Computed properties of In4Al3GaP6As2 (Pm)

This crystal was derived from In2Ga2P3As (R3m; itself made from InP by substitution) by replacing 75% of the Ga by Al in an ordered pattern.

Method
VASP relaxed the cell in PBE, with PBE PAW potentials (Al, P, Ga_d, As, In_d), a 450 eV cutoff, Gaussian smearing of 0.02 eV. A copy was also relaxed with the machine-learned potential MACE-MPA-0+D3(BJ).

Computing times, on virtual CPUs of a shared server
Method | k-points | One run
PBE (VASP) | 7×4×2 | 4.1 min on 4 CPUs
MACE-MPA-0+D3(BJ) | n/a | under 1 s on 1 CPU
One run is the wall time to compute the 16-atom cell from scratch, at fixed geometry with those k-points, plus any analysis of its bands, orbitals and charges, which differs between methods.

The formation energy's elemental references include orthorhombic P.

Structure
The crystal is monoclinic, Pm (No. 6), with a = 7.075 Å, b = 4.087 Å, c = 13.620 Å, β = 100.0°. Its sites are P 1a (0.056, 0, 0.1678), 1b (0.556, 1/2, 0.1689), 1b (0.069, 1/2, 0.7069), 1a (0.569, 0, 0.7067), 1a (0.311, 0, 0.9370), 1b (0.814, 1/2, 0.9374); Al 1a (0.997, 0, 0.9910), 1a (0.253, 0, 0.7592), 1b (0.753, 1/2, 0.7595); Ga 1b (0.497, 1/2, 0.9914); As 1a (0.812, 0, 0.4351), 1b (0.311, 1/2, 0.4350); In 1a (0.746, 0, 0.2376), 1b (0.246, 1/2, 0.2375), 1b (0.005, 1/2, 0.5145), 1a (0.505, 0, 0.5144).

Properties
Property | Method and value
Band gap (eV) | PBE gives 0.40
Formation energy (eV/atom) | PBE gives −0.352, MACE-MPA-0+D3(BJ) gives −0.304
Volume per atom (Å³) | PBE gives 24.24, MACE-MPA-0+D3(BJ) gives 23.49
Bulk modulus (GPa) | MACE-MPA-0+D3(BJ) gives 78

In PBE the gap is direct in this ordered cell; the valence edge is mainly As p; the conduction edge is mainly P s and Ga s.

Stability
At 0 K, MACE-MPA-0+D3(BJ) finds no imaginary vibration in a supercell of 32 atoms.